Relaxed structures: Ca3GeN3

In Ca3GeN3, every Ca atom was replaced by Mg or Sr. Each began in the structure of Ca3GeN3, and the atoms and the lattice relaxed within its symmetry.

Ca3GeN3 (R-3), relaxed in r2SCAN+SOC (our DFT code):
{"group": "R-3", "cell": {"a": 9.176, "c": 9.289}, "sites": [["Ca", "18f", 0.047, 0.2783, 0.1755], ["Ge", "6c", 0, 0, 0.3695], ["N", "18f", 0.0426, 0.2143, 0.6951]]}

Ca3GeN3 (R-3), relaxed in optB88-vdW (SIESTA):
{"group": "R-3", "cell": {"a": 9.227, "c": 9.332}, "sites": [["Ca", "18f", 0.0476, 0.2772, 0.1746], ["Ge", "6c", 0, 0, 0.3706], ["N", "18f", 0.0443, 0.2188, 0.6943]]}

Mg3GeN3 (R-3), relaxed in PBEsol (our DFT code):
{"group": "R-3", "cell": {"a": 8.527, "c": 8.832}, "sites": [["Ge", "6c", 0, 0, 0.3639], ["Mg", "18f", 0.0209, 0.2794, 0.2063], ["N", "18f", 0.0279, 0.2178, 0.7105]]}

Mg3GeN3 (R-3), relaxed in r2SCAN+SOC (our DFT code):
{"group": "R-3", "cell": {"a": 8.526, "c": 8.852}, "sites": [["Ge", "6c", 0, 0, 0.363], ["Mg", "18f", 0.0182, 0.2792, 0.2095], ["N", "18f", 0.0259, 0.2162, 0.7122]]}

Mg3GeN3 (R-3), relaxed in HSE06 (our DFT code):
{"group": "R-3", "cell": {"a": 8.519, "c": 8.868}, "sites": [["Ge", "6c", 0, 0, 0.3624], ["Mg", "18f", 0.0168, 0.2798, 0.211], ["N", "18f", 0.0252, 0.2156, 0.7128]]}

Sr3GeN3 (R-3), relaxed in PBEsol (our DFT code):
{"group": "R-3", "cell": {"a": 9.612, "c": 9.736}, "sites": [["Ge", "6c", 0, 0, 0.3698], ["N", "18f", 0.0409, 0.2067, 0.6929], ["Sr", "18f", 0.0502, 0.2793, 0.1719]]}

Sr3GeN3 (R-3), relaxed in r2SCAN+SOC (our DFT code):
{"group": "R-3", "cell": {"a": 9.676, "c": 9.802}, "sites": [["Ge", "6c", 0, 0, 0.3698], ["N", "18f", 0.0408, 0.2051, 0.6927], ["Sr", "18f", 0.0503, 0.2801, 0.1723]]}

Sr3GeN3 (R-3), relaxed in HSE06 (our DFT code):
{"group": "R-3", "cell": {"a": 9.664, "c": 9.787}, "sites": [["Ge", "6c", 0, 0, 0.3698], ["N", "18f", 0.0407, 0.2047, 0.6928], ["Sr", "18f", 0.0497, 0.2799, 0.1736]]}

Sr3GeN3 (R-3), relaxed in optB88-vdW (SIESTA):
{"group": "R-3", "cell": {"a": 9.735, "c": 9.828}, "sites": [["Ge", "6c", 0, 0, 0.3714], ["N", "18f", 0.0424, 0.2101, 0.6919], ["Sr", "18f", 0.0509, 0.2781, 0.171]]}

Sr3GeN3 (R-3), held on the lattice of Ca3GeN3, relaxed in r2SCAN (our DFT code):
{"group": "R-3", "cell": {"a": 9.176, "c": 9.289}, "sites": [["Ge", "6c", 0, 0, 0.3701], ["N", "18f", 0.0438, 0.2107, 0.6943], ["Sr", "18f", 0.0528, 0.4432, 0.829]]}

Sr3GeN3 (R-3), held on the lattice of Ca3GeN3, relaxed in PBEsol (our DFT code):
{"group": "R-3", "cell": {"a": 9.127, "c": 9.241}, "sites": [["Ge", "6c", 0, 0, 0.3701], ["N", "18f", 0.0442, 0.2123, 0.6943], ["Sr", "18f", 0.0537, 0.4442, 0.8288]]}

Sr3GeN3 (R-3), held on the lattice of Ca3GeN3, relaxed in r2SCAN+SOC (our DFT code):
{"group": "R-3", "cell": {"a": 9.176, "c": 9.289}, "sites": [["Ge", "6c", 0, 0, 0.3701], ["N", "18f", 0.0438, 0.2107, 0.6943], ["Sr", "18f", 0.0528, 0.4432, 0.829]]}

Sr3GeN3 (R-3), held on the lattice of Ca3GeN3, relaxed in HSE06 (our DFT code):
{"group": "R-3", "cell": {"a": 9.181, "c": 9.29}, "sites": [["Ge", "6c", 0, 0, 0.3698], ["N", "18f", 0.0438, 0.2105, 0.6945], ["Sr", "18f", 0.0527, 0.4425, 0.83]]}
